Relaxed structures: NbVO5

One point defect at a time was put into NbVO5: O vacancy (next to 2 Nb and 1 V); O vacancy (next to 1 Nb and 2 V). The perfect cell has 28 atoms. Its lattice was held, and the atoms relaxed.

A neutral O vacancy (next to 2 Nb and 1 V) in NbVO5 (P1), 28-atom cell, spin-polarized, relaxed in PBE (VASP):
27
Lattice="-6.1362 1.8631 -4.1055 6.2399 -1.8631 -4.0923 -6.1881 -5.5894 -0.0066" pbc="T T T"
O -2.158 -2.006 -8.118
O -4.474 -5.65 -6.017
O -4.34 -2.158 -6.029
O -1.522 -0.114 -5.996
O -1.888 -3.844 -5.927
V -7.926 -1.921 -4.451
V 4.37 -1.916 -4.381
V -1.794 -0.09 -4.405
V -1.734 -3.803 -4.319
O -3.841 -0.024 -4.274
Nb -4.372 -5.664 -4.16
O 0.004 -3.764 -4.066
O -8.416 -3.729 -4.123
O -2.197 -5.591 -3.954
O -2.249 -1.996 -4.003
O -6.229 -1.92 -3.983
Nb -10.517 -3.79 -3.775
O -3.97 -3.85 -3.714
Nb 1.895 -3.828 -3.682
Nb -4.314 -1.912 -3.68
O 2.386 -1.888 -3.727
O 0.053 -0.134 -3.739
O -1.727 -3.751 -1.954
O -4.357 -1.67 -1.929
O -2.023 0.004 -1.892
O -3.984 -3.83 -0.17
O 0.068 -0.097 -0.19

A neutral O vacancy (next to 1 Nb and 2 V) in NbVO5 (P1), 28-atom cell, spin-polarized, relaxed in PBE (VASP):
27
Lattice="-6.1362 1.8631 -4.1055 6.2399 -1.8631 -4.0923 -6.1881 -5.5894 -0.0066" pbc="T T T"
O -4.298 -5.533 -6.199
O -4.423 -1.794 -6.231
O -1.738 0.12 -6.187
V -7.941 -1.796 -4.567
V 4.44 -1.807 -4.557
V -1.758 0.072 -4.582
O -0.017 -3.641 -4.35
O -2.129 -5.479 -4.26
O -2.153 -1.832 -4.294
O -6.215 -5.558 -4.17
O -3.824 -3.655 -4.192
O -8.315 -3.633 -4.186
O -9.955 -1.792 -4.165
O 2.43 -1.795 -4.17
O -3.768 0.067 -4.213
O 4.05 -3.685 -4.149
O -6.244 -1.777 -4.081
Nb -4.33 -5.521 -3.888
Nb -10.501 -3.663 -3.881
V -1.733 -3.663 -3.937
Nb 1.87 -3.651 -3.897
Nb -4.322 -1.794 -3.894
O -1.731 -3.643 -2.198
O -4.319 -5.499 -2.111
O -4.275 -1.799 -2.119
O -1.812 0.017 -2.07
O -6.245 -5.519 -0.092
